Crystal record: Nb4Fe5Ge (P4/mmm)

This crystal was modelled from V4Fe5Ga (P4/mmm) by replacing Ga by Ge, then replacing V by Nb.

Structure relaxed by r2SCAN in the program VASP. Also run on that structure: MS-B86bl (VASP). Relaxed separately: PBEsol (VASP) and the machine-learned potential MACE-MPA-0.

Computing times, on virtual CPUs of a shared Intel Xeon server
Method | k-points | One run
r2SCAN (VASP) | 12×12×3 | not given
PBEsol (VASP) | 12×12×3 | not given
MS-B86bl (VASP) | 12×12×3 | not given
TPSS (VASP) | 12×12×3 | not given
MACE-MPA-0 | n/a | under 1 s on 1 CPU
PBEsol+DMFT (w2dynamics) | 12×12×2 | 21 min on 16 CPUs
One run is the wall time to compute the 10-atom cell from scratch, at fixed geometry with those k-points, plus any analysis of its bands, orbitals and charges, which differs between methods. DMFT's k-points and times are for primitive cells, which can have fewer atoms, and one run covers its bands and all the iterations of its loop.

r2SCAN tends to overstate a metal's moments. Optical values are for the mean permittivity over polarisations, from direct transitions, broadened by 0.1 eV or more, and lack excitons, local fields and phonons. They have a k-mesh of their own (16×16×4), which can leave them a few per cent off. Free electrons have Gaussian fillings of 0.2 eV here, and an assumed damping of 0.1 eV. In tests on known metals, the reflectance of orange or red light was typically 5 points off, but up to 30 in coloured ones such as copper and gold. In tests on known crystals, the index and extinction at 193 nm were typically 0.1 off, and at times 0.6. MS-B86bl is a meta-GGA “made simple”, meant for molecules on metals. The spins were started parallel, and another order may lie lower.

{"space_group": "P4/mmm (No. 123)", "abc_angstrom": [3.138, 3.138, 14.667], "angles": [90, 90, 90], "sites": [["Nb", "2g", 0, 0, 0.1027], ["Nb", "2g", 0, 0, 0.3091], ["Fe", "1c", 0.5, 0.5, 0], ["Fe", "2h", 0.5, 0.5, 0.2073], ["Fe", "2h", 0.5, 0.5, 0.4125], ["Ge", "1b", 0, 0, 0.5]]}

Formation energy (eV/atom): r2SCAN gives 0.052, PBEsol gives −0.121, MACE-MPA-0 gives −0.071
Spin moment per atom (μB): r2SCAN gives 0.78, PBEsol gives 0.39, MS-B86bl gives 0.49
Volume per atom (Å³): r2SCAN gives 14.44, PBEsol gives 13.44, MACE-MPA-0 gives 14.04
Reflectance at 589 nm (%): r2SCAN gives 54.2, PBEsol gives 60.9
Refractive index at 589 nm: r2SCAN gives 3.43, PBEsol gives 4.10
Extinction coefficient at 193 nm: r2SCAN gives 2.63, PBEsol gives 2.75
Bulk modulus (GPa): MACE-MPA-0 gives 180

It has no band gap in r2SCAN, and the states at the Fermi level are mainly Fe d and Nb d. Dynamical mean-field theory (PBEsol+DMFT in w2dynamics; U = 6.6 eV and J = 0.82 eV on Fe d; U = 3 eV and J = 0.48 eV on Nb d) describes the paramagnet at 600 K. Such results depend on U and J. The paramagnet is a metal whose quasiparticles are damped, so its mass enhancement is rough. It has a mass enhancement of 2.5 and unscreened d moments of up to 1.1 μB.

At 0 K, MACE-MPA-0 finds no imaginary vibration in a supercell of 40 atoms. In r2SCAN it is unstable against its elements.